Relaxed structures: LiO

In LiO, one Li atom in 16 was replaced by Na, Mg or K. All runs used one cell of 32 atoms, in which the atoms and the lattice relaxed.

Na substituting for Li in LiO (P42/mnm), 1 in 16, relaxed in HSE06:
{"group": "Fmm2", "cell": {"a": 6.941, "b": 13.359, "c": 13.711}, "sites": [["Li", "4a", 0, 0, 0.1227], ["Li", "4a", 0, 0, 0.3828], ["Li", "4a", 0, 0, 0.617], ["Li", "8c", 0, 0.2475, 0.129], ["Li", "8c", 0, 0.2499, 0.8647], ["Li", "16e", 0.2429, 0.1324, 0.5054], ["Li", "16e", 0.2486, 0.1174, 0.7433], ["Na", "4a", 0, 0, 0.8935], ["O", "8b", 0.25, 0.25, 0.1903], ["O", "8b", 0.25, 0.25, 0.2987], ["O", "8c", 0, 0.0556, 0.2522], ["O", "8c", 0, 0.0557, 0.7422], ["O", "8c", 0, 0.1878, 0.9978], ["O", "8c", 0, 0.2012, 0.4972], ["O", "8d", 0.2207, 0, 0.458], ["O", "8d", 0.2498, 0, 0.5645]]}

Na substituting for Li in LiO (P42/mnm), 1 in 16, relaxed in PBEsol:
{"group": "Fmm2", "cell": {"a": 7.029, "b": 13.24, "c": 13.576}, "sites": [["Li", "4a", 0, 0, 0.1226], ["Li", "4a", 0, 0, 0.3842], ["Li", "4a", 0, 0, 0.6162], ["Li", "8c", 0, 0.2468, 0.1292], ["Li", "8c", 0, 0.2494, 0.8626], ["Li", "16e", 0.2428, 0.1337, 0.5066], ["Li", "16e", 0.2485, 0.1162, 0.7422], ["Na", "4a", 0, 0, 0.8966], ["O", "8b", 0.25, 0.25, 0.1871], ["O", "8b", 0.25, 0.25, 0.2982], ["O", "8c", 0, 0.057, 0.2527], ["O", "8c", 0, 0.057, 0.7432], ["O", "8c", 0, 0.1856, 0.9974], ["O", "8c", 0, 0.2007, 0.496], ["O", "8d", 0.2194, 0, 0.4587], ["O", "8d", 0.2491, 0, 0.0675]]}

Na substituting for Li in LiO (P42/mnm), 1 in 16, relaxed in r2SCAN:
{"group": "Fmm2", "cell": {"a": 7.04, "b": 13.189, "c": 13.505}, "sites": [["Li", "4a", 0, 0, 0.3833], ["Li", "4a", 0, 0, 0.6171], ["Li", "4a", 0, 0, 0.8778], ["Li", "8c", 0, 0.2459, 0.8709], ["Li", "8c", 0, 0.2484, 0.1371], ["Li", "16e", 0.2421, 0.1335, 0.4936], ["Li", "16e", 0.2483, 0.1163, 0.2574], ["Na", "4a", 0, 0, 0.1018], ["O", "8b", 0.25, 0.25, 0.201], ["O", "8b", 0.25, 0.25, 0.3134], ["O", "8c", 0, 0.0575, 0.748], ["O", "8c", 0, 0.0575, 0.2559], ["O", "8c", 0, 0.1842, 0.0028], ["O", "8c", 0, 0.201, 0.5038], ["O", "8d", 0.2178, 0, 0.5425], ["O", "8d", 0.2492, 0, 0.9325]]}

Mg substituting for Li in LiO (P42/mnm), 1 in 16, spin-polarized, relaxed in HSE06:
{"group": "Fmm2", "cell": {"a": 6.878, "b": 13.735, "c": 13.283}, "sites": [["Li", "4a", 0, 0, 0.1222], ["Li", "4a", 0, 0, 0.3833], ["Li", "4a", 0, 0, 0.6393], ["Li", "8c", 0, 0.2358, 0.8598], ["Li", "8c", 0, 0.2433, 0.631], ["Li", "16e", 0.2435, 0.1231, 0.2454], ["Li", "16e", 0.2438, 0.1345, 0.5057], ["Mg", "4a", 0, 0, 0.8739], ["O", "8b", 0.25, 0.25, 0.1874], ["O", "8b", 0.25, 0.25, 0.2989], ["O", "8c", 0, 0.054, 0.2525], ["O", "8c", 0, 0.0824, 0.7568], ["O", "8c", 0, 0.1905, 0.9988], ["O", "8c", 0, 0.2015, 0.494], ["O", "8d", 0.2485, 0, 0.5602], ["O", "8d", 0.2498, 0, 0.9491]]}

Mg substituting for Li in LiO (P42/mnm), 1 in 16, spin-polarized, relaxed in PBEsol:
{"group": "Fmm2", "cell": {"a": 6.989, "b": 13.558, "c": 13.071}, "sites": [["Li", "4a", 0, 0, 0.355], ["Li", "4a", 0, 0, 0.612], ["Li", "4a", 0, 0, 0.877], ["Li", "8c", 0, 0.2277, 0.1467], ["Li", "8c", 0, 0.2439, 0.3708], ["Li", "16e", 0.2422, 0.1363, 0.4918], ["Li", "16e", 0.2432, 0.1209, 0.757], ["Mg", "4a", 0, 0, 0.121], ["O", "8b", 0.25, 0.25, 0.2069], ["O", "8b", 0.25, 0.25, 0.3212], ["O", "8c", 0, 0.0554, 0.7449], ["O", "8c", 0, 0.0881, 0.237], ["O", "8c", 0, 0.1862, 0.0029], ["O", "8c", 0, 0.2031, 0.5109], ["O", "8d", 0.2458, 0, 0.4319], ["O", "8d", 0.2485, 0, 0.5466]]}

Mg substituting for Li in LiO (P42/mnm), 1 in 16, spin-polarized, relaxed in r2SCAN:
{"group": "Fmm2", "cell": {"a": 6.971, "b": 13.552, "c": 13.104}, "sites": [["Li", "4a", 0, 0, 0.1224], ["Li", "4a", 0, 0, 0.3857], ["Li", "4a", 0, 0, 0.6413], ["Li", "8c", 0, 0.2314, 0.8563], ["Li", "8c", 0, 0.244, 0.6301], ["Li", "16e", 0.2426, 0.1355, 0.5072], ["Li", "16e", 0.2434, 0.122, 0.244], ["Mg", "4a", 0, 0, 0.8773], ["O", "8b", 0.25, 0.25, 0.1821], ["O", "8b", 0.25, 0.25, 0.2974], ["O", "8c", 0, 0.0558, 0.2537], ["O", "8c", 0, 0.0853, 0.7595], ["O", "8c", 0, 0.1865, 0.998], ["O", "8c", 0, 0.2019, 0.4913], ["O", "8d", 0.2468, 0, 0.5653], ["O", "8d", 0.249, 0, 0.4504]]}

K substituting for Li in LiO (P42/mnm), 1 in 16, relaxed in HSE06:
32
Lattice="-0.0223 -0.0216 -7.0934 4.6718 -4.7114 -3.5463 -4.8291 -4.8474 -3.5759" pbc="T T T"
Li -1.409 -8.312 -12.392
O 0.304 -9.09 -12.229
O -2.026 -7.612 -10.67
O -3.082 -6.57 -10.711
Li 0.919 -8.473 -10.623
Li -1.144 -5.893 -10.636
O 1.649 -6.694 -10.531
O 4.103 -5.273 -8.865
O -0.548 -5.163 -8.862
O 0.5 -4.104 -8.874
Li -1.297 -3.345 -8.867
Li -3.589 -6.09 -8.847
Li 1.243 -5.872 -8.821
K 0.739 -8.644 -7.458
O -1.861 -7.769 -7.162
O -2.902 -6.712 -7.122
O 1.879 -6.464 -7.13
Li -1.177 -5.837 -7.088
Li 1.055 -3.566 -7.106
O -1.969 -3.038 -6.985
Li -1.243 -1.258 -6.911
O 4.651 -4.72 -5.979
Li 3.118 -3.698 -5.411
Li 1.377 -5.982 -5.319
O -0.446 -5.236 -5.314
O 0.611 -4.184 -5.328
Li -1.159 -3.448 -5.272
O 3.822 -5.55 -5.104
Li 1.129 -3.616 -3.557
O -1.742 -2.803 -3.583
Li -1.059 -1.064 -3.573
Li 1.004 -1.537 -1.864

K substituting for Li in LiO (P42/mnm), 1 in 16, relaxed in PBEsol:
32
Lattice="-0.0316 -0.0301 -7.1556 4.6238 -4.6871 -3.5768 -4.7767 -4.8098 -3.6197" pbc="T T T"
Li -1.386 -8.229 -12.516
O -1.989 -7.571 -10.77
O -3.061 -6.51 -10.825
Li 0.895 -8.427 -10.691
Li -1.125 -5.844 -10.734
O 1.612 -6.646 -10.614
O 4.075 -5.229 -8.962
O 0.506 -4.044 -8.956
Li -3.516 -6.038 -8.937
Li 1.22 -5.837 -8.901
O -0.558 -5.117 -8.943
Li -1.318 -3.308 -8.947
O -4.286 -4.315 -8.764
K 0.706 -8.626 -7.546
O -1.815 -7.724 -7.246
O -2.875 -6.651 -7.19
O 1.825 -6.439 -7.208
Li -1.142 -5.795 -7.153
Li 1.03 -3.541 -7.171
O -1.944 -3.032 -7.035
Li -1.229 -1.25 -6.96
O 4.564 -4.737 -6.048
Li 3.03 -3.71 -5.459
Li 1.391 -5.964 -5.368
O -0.424 -5.208 -5.364
O 0.645 -4.141 -5.379
Li -1.147 -3.432 -5.321
O 3.732 -5.563 -5.145
Li -1.061 -1.067 -3.654
Li 1.124 -3.601 -3.59
O -1.733 -2.811 -3.628
Li 0.962 -1.584 -1.882
